Crystal record: Sr2Ni2In (C2/c)

The starting structure is that of Ca2Pt2In (C2/c), with Pt replaced by Ni, and Ca replaced by Sr.

Method
VASP relaxed the atoms and the lattice in PBE, with PBE PAW potentials (Ni_pv, Sr_sv, In_d), a 520 eV cutoff, Gaussian smearing of 0.1 eV and 5×5×4 k-points along the computed cell's own vectors. The spins are collinear and spin–orbit coupling is left out, so no moment has an orbital part. An atom's moment is the part within a sphere round it, so the atoms' moments needn't add up to the cell's.

Computing times, on virtual CPUs of a shared Intel Xeon server
Method | k-points | Work | Runs | Total CPU time
PBE (VASP) | 5×5×4 | 1 cell of 10 atoms, relaxed | 5 | 11 h
A total includes any relaxation, mostly from another method's geometry, and further runs for band edges, spin states, other properties or references, whose cells and meshes can differ.

The PBE formation energy is against the pure elements, each relaxed by the same method, and has no fitted corrections. In a test on known compounds, such values lay typically 0.05 eV per atom from measured enthalpies, and over 0.18 in one case of ten. It doesn't show whether the crystal is stable against other compounds.

Results
Property | Method and value
Net spin moment of the 10-atom cell | PBE gives 0.00 μB
Formation energy | PBE gives −0.183 eV/atom
Volume | PBE gives 24.03 Å³ per atom

In PBE the state given has no atom with a moment of 0.1 μB or more, and no gap or one of under 0.1 eV. Its spins started with sizes of 1.5 μB on Ni. The crystal was first relaxed from a start with parallel spins, and two other patterns of signs were then tried at that geometry. Both ended with much the same moments as the first. An order that wasn't tried may lie lower. The relaxation kept the symmetry of the atoms and their starting spins. Any distortions of under 0.02 Å were then averaged out.

Structure
The crystal is monoclinic, C2/c (No. 15), with a = 10.144 Å, b = 6.029 Å, c = 8.054 Å, β = 102.7°. These and the sites are of the conventional cell, and the computed one has 10 atoms.

Element | Site | Position | Spin moment in PBE (μB)
Ni | 8f | 0.1462, 0.1495, 0.0044 | 0.00
Sr | 8f | 0.3527, 0.1370, 0.3546 | 0.00
In | 4e | 0, 0.1166, 1/4 | 0.00